Relaxed structures: TiO2

A uniaxial stress strained TiO2 along [010]. Positive strain is tensile. The atoms and the rest of the lattice relaxed, so that the only stress is the imposed one.

TiO2 (P21/c), +1% uniaxial strain along [010], relaxed in HSE06 (VASP):
{"group": "P2_1/c", "cell": {"a": 4.783, "b": 4.901, "c": 5.009, "beta": 99.99}, "sites": [["O", "4e", 0.0514, 0.7407, 0.5367], ["O", "4e", 0.4358, 0.1745, 0.6493], ["Ti", "4e", 0.2237, 0.0555, 0.2857]]}

TiO2 (P21/c), +1% uniaxial strain along [010], relaxed in PBEsol (VASP):
{"group": "P2_1/c", "cell": {"a": 4.768, "b": 4.915, "c": 4.985, "beta": 99.98}, "sites": [["O", "4e", 0.0565, 0.7402, 0.5285], ["O", "4e", 0.433, 0.1667, 0.6578], ["Ti", "4e", 0.2213, 0.0547, 0.2867]]}

TiO2 (P21/c), +1% uniaxial strain along [010], relaxed in r2SCAN (VASP):
{"group": "P2_1/c", "cell": {"a": 4.794, "b": 4.925, "c": 5.016, "beta": 99.82}, "sites": [["O", "4e", 0.0548, 0.7407, 0.5312], ["O", "4e", 0.4335, 0.1697, 0.6545], ["Ti", "4e", 0.2225, 0.0532, 0.2871]]}

TiO2 (P21/c), +2% uniaxial strain along [010], relaxed in HSE06 (VASP):
{"group": "P2_1/c", "cell": {"a": 4.77, "b": 4.949, "c": 4.993, "beta": 100.02}, "sites": [["O", "4e", 0.0508, 0.7393, 0.5362], ["O", "4e", 0.4348, 0.1705, 0.6523], ["Ti", "4e", 0.2236, 0.0566, 0.2854]]}

TiO2 (P21/c), +2% uniaxial strain along [010], relaxed in PBEsol (VASP):
{"group": "P2_1/c", "cell": {"a": 4.752, "b": 4.964, "c": 4.967, "beta": 99.94}, "sites": [["O", "4e", 0.0561, 0.739, 0.5279], ["O", "4e", 0.4319, 0.1629, 0.6608], ["Ti", "4e", 0.2214, 0.0552, 0.2866]]}

TiO2 (P21/c), +2% uniaxial strain along [010], relaxed in r2SCAN (VASP):
{"group": "P2_1/c", "cell": {"a": 4.779, "b": 4.974, "c": 4.996, "beta": 99.81}, "sites": [["O", "4e", 0.0544, 0.7394, 0.5301], ["O", "4e", 0.4322, 0.1651, 0.6582], ["Ti", "4e", 0.2225, 0.0538, 0.287]]}

TiO2 (P21/c), +3% uniaxial strain along [010], relaxed in HSE06 (VASP):
{"group": "P2_1/c", "cell": {"a": 4.758, "b": 4.998, "c": 4.98, "beta": 100.08}, "sites": [["O", "4e", 0.0499, 0.7378, 0.5366], ["O", "4e", 0.4344, 0.1675, 0.6543], ["Ti", "4e", 0.2238, 0.058, 0.2848]]}

TiO2 (P21/c), +3% uniaxial strain along [010], relaxed in PBEsol (VASP):
{"group": "P2_1/c", "cell": {"a": 4.738, "b": 5.013, "c": 4.949, "beta": 99.92}, "sites": [["O", "4e", 0.0556, 0.7378, 0.5276], ["O", "4e", 0.431, 0.1595, 0.6634], ["Ti", "4e", 0.2216, 0.0557, 0.2863]]}

TiO2 (P21/c), +3% uniaxial strain along [010], relaxed in r2SCAN (VASP):
{"group": "P2_1/c", "cell": {"a": 4.765, "b": 5.023, "c": 4.978, "beta": 99.81}, "sites": [["O", "4e", 0.0539, 0.7382, 0.5295], ["O", "4e", 0.4312, 0.1611, 0.6614], ["Ti", "4e", 0.2225, 0.0545, 0.2868]]}

TiO2 (P21/c), +3% uniaxial strain along [010], other dimensions held, relaxed in HSE06 (VASP):
{"group": "P2_1/c", "cell": {"a": 4.798, "b": 4.998, "c": 5.028, "beta": 100.0}, "sites": [["O", "4e", 0.0455, 0.737, 0.5455], ["O", "4e", 0.4374, 0.1736, 0.6471], ["Ti", "4e", 0.2254, 0.061, 0.2819]]}

TiO2 (P21/c), +3% uniaxial strain along [010], other dimensions held, relaxed in PBEsol (VASP):
{"group": "P2_1/c", "cell": {"a": 4.784, "b": 5.013, "c": 5.004, "beta": 100.04}, "sites": [["O", "4e", 0.0518, 0.738, 0.5344], ["O", "4e", 0.4346, 0.1669, 0.6556], ["Ti", "4e", 0.2227, 0.0584, 0.2844]]}

TiO2 (P21/c), +3% uniaxial strain along [010], other dimensions held, relaxed in r2SCAN (VASP):
{"group": "P2_1/c", "cell": {"a": 4.81, "b": 5.023, "c": 5.037, "beta": 99.85}, "sites": [["O", "4e", 0.0499, 0.7383, 0.5378], ["O", "4e", 0.435, 0.1696, 0.6525], ["Ti", "4e", 0.2239, 0.0574, 0.2845]]}
